Ni3O2F4 (Pmn21)

This crystal was derived from Mn3O2F4 (Pmn21) by replacing Mn by Ni.

How was it computed?
Structure relaxed by PBE in the program VASP. Also run on that structure: r2SCAN (VASP). Relaxed separately: the machine-learned potential PET-OMat-S.

Computing times, on virtual CPUs of a shared server
Method | k-points | One run
PBE (VASP) | 3×7×7 | 4 min on 12 CPUs
r2SCAN (VASP) | 3×7×7 | 45 min on 16 CPUs
PET-OMat-S | n/a | under 1 s on 1 CPU
One run is the wall time to compute the 18-atom cell from scratch, at fixed geometry with those k-points, plus any analysis of its bands, orbitals and charges, which differs between methods.

PBE often misses the gap of magnetic compounds like this one. Bulk Ni3O2F4 was computed with parallel spins. At its relaxed geometry under PBE, one antiparallel start ends about 20 meV per magnetic atom lower, so the moment, gap and stability given are not the ground state's.

Where are the atoms?
The crystal is orthorhombic (Pmn21). Its primitive cell in extended XYZ format, in Å:
18
Lattice="9.0219 0 0 0 4.6527 0 0 0 4.4705" pbc="T T T"
O 2.995 2.75 1
O 6.027 2.75 1
O 7.506 1.903 3.235
O 1.516 1.903 3.235
F 0 2.591 0.979
F 4.511 2.061 3.214
F 7.569 0.268 1.237
F 1.453 0.268 1.237
F 4.511 0.46 1.272
F 0 4.192 3.507
F 3.058 4.384 3.472
F 5.964 4.384 3.472
Ni 7.438 3.333 4.409
Ni 1.584 3.333 4.409
Ni 4.511 3.45 0.105
Ni 6.095 1.32 2.174
Ni 0 1.202 2.341
Ni 2.927 1.32 2.174

What does the calculation predict?
Property | Method and value
Formation energy (eV/atom) | PBE gives −1.296
Spin moment per atom (μB) | PBE gives 0.45, r2SCAN gives 0.89
Volume per atom (Å³) | PBE gives 10.43, PET-OMat-S gives 11.21
Bulk modulus (GPa) | PET-OMat-S gives 95

It has no band gap in PBE, and the states at the Fermi level are mainly Ni d.

What is known of its stability?
At 0 K, PET-OMat-S finds no imaginary vibration in a supercell of 72 atoms.